Computed properties of ScZrIn (P63/mmc)

The starting structure is a calculated one from the Alexandria database (agm003605346).

r2SCAN: meta-GGA DFT (our DFT code), gave the structure
HSE06: hybrid DFT (our DFT code), relaxed for itself

Computing times, on virtual CPUs of a shared AMD EPYC server
Method | k-points | One run
r2SCAN (our DFT code) | 9×9×6 | 33 s on 1 CPU
r2SCAN (our DFT code, second run) | 9×9×6 | 26 s on 1 CPU
MS1 (VASP) | 9×9×6 | not given
HSE06 (our DFT code) | 7×7×5 | 34 s on 4 CPUs
One run is the wall time to compute the 6-atom cell from scratch, at fixed geometry with those k-points, plus any analysis of its bands, orbitals and charges, which differs between methods.

The plasma energy is the unscreened one, from the bands' slopes on the Fermi surface, which was sampled on a fine grid of its own, and not on the k-mesh. It is not the plasmon's energy, which is shifted by transitions between bands. Among metals that have been measured, Drude fits to optical data mostly come within 10% of such values for simple and noble metals. They are up to about 40% lower for transition metals and their compounds, and lower still for strongly correlated ones. The mean over directions is a root mean square, and can be far from the value in any one direction: here the values in the basal plane and along c differ by a factor of up to 1.8. The product ρλ of resistivity and mean free path follows from the Fermi surface alone, which was sampled on a fine grid of its own, and not on the k-mesh. It assumes one mean free path λ for all electrons, and gives neither ρ nor λ by itself. The smaller it is, the less resistivity a thin film's or wire's surfaces add. As a guide to real films it is rough: among metals that have been measured, fits to resistivity against thickness match it for some, and are larger for most, at times tenfold. The mean over directions is a harmonic one, and can be far from the value in any one direction: here the values in the basal plane and along c differ by a factor of up to 2.5. HSE06 tends to make a metal's bands too wide and its moments too large, so a GGA is often nearer to measurement.

The crystal is hexagonal (P63/mmc). Its primitive cell in POSCAR format:
ScZrIn
1.0
5.0369 0 0
-2.5184 4.3621 0
0 0 6.1568
Sc Zr In
2 2 2
Direct
0.3333 0.6667 0.25
0.6667 0.3333 0.75
0 0 0
0 0 0.5
0.3333 0.6667 0.75
0.6667 0.3333 0.25

Property | Method and value
Formation energy (eV/atom) | r2SCAN gives −0.400, HSE06 gives −0.363
Volume per atom (Å³) | r2SCAN gives 22.55, HSE06 gives 22.57
Drude plasma energy (mean over directions), in eV | r2SCAN gives 3.50
Resistivity times mean free path, ρλ (mean over directions), in 10⁻¹⁶ Ω m² | r2SCAN gives 11.7

It has no band gap in r2SCAN, and the states at the Fermi level are mainly Zr d and Sc d. It has none in HSE06 either.

At 0 K, PBEsol in our DFT code finds an imaginary vibration in a supercell of 48 atoms, which may only come from too few k-points.